Computed properties of PdAu2InBi (P3m1)

The starting structure is that of Au3In2 (P-3m1), with 1/3 of the Au replaced by Bi and 1/2 of the In replaced by Pd in one ordered arrangement.

Method
We optimised the atoms and lattice with plane-wave r2SCAN in our DFT code, keeping the symmetry. For comparison we relaxed it with PBEsol (our DFT code) and the machine-learned potential MACE-MPA-0.

Computing times, on virtual CPUs of a shared AMD EPYC server
Method | k-points | One run
r2SCAN (our DFT code) | 8×8×2 | 98 s on 1 CPU
r2SCAN (VASP) | 8×8×2 | not given
PBEsol (our DFT code) | 8×8×2 | 46 s on 1 CPU
OFR2 (VASP) | 8×8×2 | not given
r2SCAN+rVV10 (our DFT code) | 8×8×2 | 51 s on 1 CPU
HSE06 (our DFT code) | 8×8×2 | 2.7 min on 8 CPUs
HISS (our DFT code) | 8×8×2 | 2.6 min on 8 CPUs
MACE-MPA-0 | n/a | under 1 s on 1 CPU
One run is the wall time to compute the 10-atom cell from scratch, at fixed geometry with those k-points, plus any analysis of its bands, orbitals and charges, which differs between methods.

A machine-learned potential finds that this structure, once disturbed, distorts and gains at least 68 meV per atom. The density of states is a broadened average over interpolated bands, and can be 20% or more from the value at the Fermi level itself.

Structure
The crystal is trigonal (P3m1). Its primitive cell in JSON:
{"lattice_angstrom": [[4.5678, 0.0, 0.0], [-2.2839, 3.9558, 0.0], [0.0, 0.0, 13.5191]], "species": ["Pd", "Pd", "In", "In", "Au", "Au", "Au", "Au", "Bi", "Bi"], "fractional": [[0.0, 0.0, 0.1277], [0.6667, 0.3333, 0.4332], [0.0, 0.0, 0.5395], [0.6667, 0.3333, 0.8224], [0.0, 0.0, 0.3271], [0.6667, 0.3333, 0.2258], [0.6667, 0.3333, 0.6279], [0.3333, 0.6667, 0.3839], [0.3333, 0.6667, 0.0954], [0.0, 0.0, 0.9171]]}

Properties
Property | r2SCAN | PBEsol | MACE-MPA-0
Formation energy (eV/atom) | −0.041 | 0.004 | −0.052
Volume per atom (Å³) | 24.43 | 23.84 | 25.31
Density of states at E_F (states/eV per atom) | 0.41 | 0.46 | n/a

It has no band gap in r2SCAN. It has none in HSE06 or HISS either.

Stability
At 0 K, MACE-MPA-0 finds a vibration that is very soft or unstable.